Relaxed structures: RhBiSe

In RhBiSe at 3 GPa, every Se atom was replaced by S or Te. Each began in the structure of RhBiSe, and the atoms and the lattice relaxed at 3 GPa within its symmetry.

RhBiSe (P213), at 3 GPa, relaxed in r2SCAN (VASP):
{"group": "P2_13", "cell": {"a": 6.29}, "sites": [["Bi", "4a", 0.1293, 0.6293, 0.8707], ["Rh", "4a", 0.0136, 0.0136, 0.0136], ["Se", "4a", 0.1221, 0.8779, 0.3779]]}

RhBiS (P213), at 3 GPa, relaxed in r2SCAN (VASP):
{"group": "P2_13", "cell": {"a": 6.136}, "sites": [["Bi", "4a", 0.1281, 0.6281, 0.8719], ["Rh", "4a", 0.0218, 0.0218, 0.0218], ["S", "4a", 0.1186, 0.8814, 0.3814]]}

RhBiS (P213), at 3 GPa, relaxed in PBEsol (GPAW):
{"group": "P2_13", "cell": {"a": 6.085}, "sites": [["Bi", "4a", 0.1293, 0.6293, 0.8707], ["Rh", "4a", 0.0244, 0.0244, 0.0244], ["S", "4a", 0.1192, 0.8808, 0.3808]]}

RhBiTe (P213), at 3 GPa, relaxed in r2SCAN (VASP):
{"group": "P2_13", "cell": {"a": 6.51}, "sites": [["Bi", "4a", 0.1315, 0.6315, 0.8685], ["Rh", "4a", 0.0068, 0.0068, 0.0068], ["Te", "4a", 0.1268, 0.8732, 0.3732]]}

RhBiTe (P213), at 3 GPa, relaxed in PBEsol (GPAW):
{"group": "P2_13", "cell": {"a": 6.449}, "sites": [["Bi", "4a", 0.1321, 0.6321, 0.8679], ["Rh", "4a", 0.0077, 0.0077, 0.0077], ["Te", "4a", 0.1278, 0.8722, 0.3722]]}
